Relaxed structures: MnGa

In MnGa, one Mn atom in 13 (site 1 of 3) was replaced by Fe or Re. All runs used one cell of 26 atoms, in which the atoms and the lattice relaxed.

MnGa (R-3m), spin-polarized, relaxed in r2SCAN:
{"group": "R-3m", "cell": {"a": 12.682, "c": 7.973}, "sites": [["Ga", "3b", 0, 0, 0.5], ["Ga", "18f", 0, 0.3788, 0], ["Ga", "18h", 0.1019, 0.551, 0.5914], ["Mn", "3a", 0, 0, 0], ["Mn", "18h", 0.0738, 0.1476, 0.2429], ["Mn", "18h", 0.0962, 0.5481, 0.2322]]}

Fe substituting for Mn (site 1 of 3) in MnGa (R-3m), 1 in 13, spin-polarized, relaxed in r2SCAN:
{"group": "R-3m", "cell": {"a": 12.766, "c": 7.971}, "sites": [["Fe", "3a", 0, 0, 0], ["Ga", "3b", 0, 0, 0.5], ["Ga", "18f", 0, 0.3777, 0], ["Ga", "18h", 0.1015, 0.5507, 0.5904], ["Mn", "18h", 0.0749, 0.1497, 0.2406], ["Mn", "18h", 0.0954, 0.5477, 0.2318]]}

Fe substituting for Mn (site 1 of 3) in MnGa (R-3m), 1 in 13, spin-polarized, relaxed in PBEsol:
{"group": "R-3m", "cell": {"a": 12.346, "c": 7.607}, "sites": [["Fe", "3a", 0, 0, 0], ["Ga", "3b", 0, 0, 0.5], ["Ga", "18f", 0, 0.3859, 0], ["Ga", "18h", 0.101, 0.5505, 0.5911], ["Mn", "18h", 0.0735, 0.147, 0.2491], ["Mn", "18h", 0.1021, 0.5511, 0.244]]}

Re substituting for Mn (site 1 of 3) in MnGa (R-3m), 1 in 13, spin-polarized, relaxed in r2SCAN (doubtful):
{"group": "R-3m", "cell": {"a": 12.785, "c": 8.013}, "sites": [["Ga", "3b", 0, 0, 0.5], ["Ga", "18f", 0, 0.3787, 0], ["Ga", "18h", 0.0995, 0.5498, 0.59], ["Mn", "18h", 0.0745, 0.149, 0.248], ["Mn", "18h", 0.0956, 0.5478, 0.2324], ["Re", "3a", 0, 0, 0]]}

Re substituting for Mn (site 1 of 3) in MnGa (R-3m), 1 in 13, spin-polarized, relaxed in PBEsol:
{"group": "R-3m", "cell": {"a": 12.447, "c": 7.663}, "sites": [["Ga", "3b", 0, 0, 0.5], ["Ga", "18f", 0, 0.3859, 0], ["Ga", "18h", 0.097, 0.5485, 0.5893], ["Mn", "18h", 0.074, 0.148, 0.2509], ["Mn", "18h", 0.1012, 0.5506, 0.2435], ["Re", "3a", 0, 0, 0]]}
